Relaxed structures: GaAlP2

Hydrostatic pressure was applied to GaAlP2. The atoms and the lattice relaxed at each pressure.

GaAlP2 (P3m1), at 0.5 GPa, relaxed in PBEsol (Quantum ESPRESSO):
{"group": "P3m1", "cell": {"a": 3.837, "c": 6.316}, "sites": [["Al", "1a", 0, 0, 0.5002], ["Ga", "1c", "2/3", "1/3", 0.0015], ["P", "1a", 0, 0, 0.8753], ["P", "1c", "2/3", "1/3", 0.375]]}

GaAlP2 (P3m1), at 1 GPa, relaxed in PBEsol (Quantum ESPRESSO):
{"group": "P3m1", "cell": {"a": 3.83, "c": 6.305}, "sites": [["Al", "1a", 0, 0, 0.5003], ["Ga", "1c", "2/3", "1/3", 0.0015], ["P", "1a", 0, 0, 0.8753], ["P", "1c", "2/3", "1/3", 0.3749]]}
